Crystal record: CaAsS3 (R-3)

This crystal was derived from CaPS3 (R-3) by replacing P by As.

Structure relaxed by HSE06+D3 in the program VASP. Relaxed separately: r2SCAN+D3(BJ) (our DFT code) and the machine-learned potential PET-OMAD-S+D3(BJ).

Computing times, on virtual CPUs of a shared AMD EPYC server
Method | k-points | One run
HSE06+D3 (VASP) | 2×2×2 | not given
r2SCAN+D3(BJ) (our DFT code) | 4×4×4 | 23 s on 1 CPU
SCAN (VASP) | 4×4×4 | not given
PET-OMAD-S+D3(BJ) | n/a | under 1 s on 1 CPU
One run is the wall time to compute the 10-atom cell from scratch, at fixed geometry with those k-points, plus any analysis of its bands, orbitals and charges, which differs between methods. Semilocal runs correct the energies, forces and stresses of HSE06+D3 (VASP) for a coarse k-mesh, and a single run's time leaves them out.

The formation energy's elemental references include the S8 molecule. HSE06+D3 (VASP): In tests on layered crystals, this functional mostly had a layer's own lattice within 1%, but put the layers 2 to 3% too far apart. The HSE06+D3 k-mesh is coarse, which can put its gap about 0.1 eV off.

The crystal is trigonal (R-3). Its primitive cell in JSON:
{"lattice_angstrom": [[3.3117, 1.912, 6.7815], [-3.3117, 1.912, 6.7815], [0.0, -3.824, 6.7815]], "species": ["As", "As", "S", "S", "S", "S", "S", "S", "Ca", "Ca"], "fractional": [[0.5591, 0.5591, 0.5591], [0.4409, 0.4409, 0.4409], [0.7372, 0.1094, 0.3964], [0.2628, 0.8906, 0.6036], [0.1094, 0.3964, 0.7372], [0.8906, 0.6036, 0.2628], [0.3964, 0.7372, 0.1094], [0.6036, 0.2628, 0.8906], [0.8271, 0.8271, 0.8271], [0.1729, 0.1729, 0.1729]]}

Property | HSE06+D3 | r2SCAN+D3(BJ) | PET-OMAD-S+D3(BJ)
Band gap (eV) | 3.20 | 2.39 | n/a
Formation energy (eV/atom) | n/a | −1.066 | −0.940
Volume per atom (Å³) | 25.76 | 24.71 | 22.54
Bulk modulus (GPa) | n/a | n/a | 30
Harmonic-mean electron mass (m_e) | n/a | 0.777 | n/a

In HSE06+D3 the gap is indirect; the valence edge is mainly S p.

At 0 K, HSE06+D3 finds no imaginary vibration at the zone centre.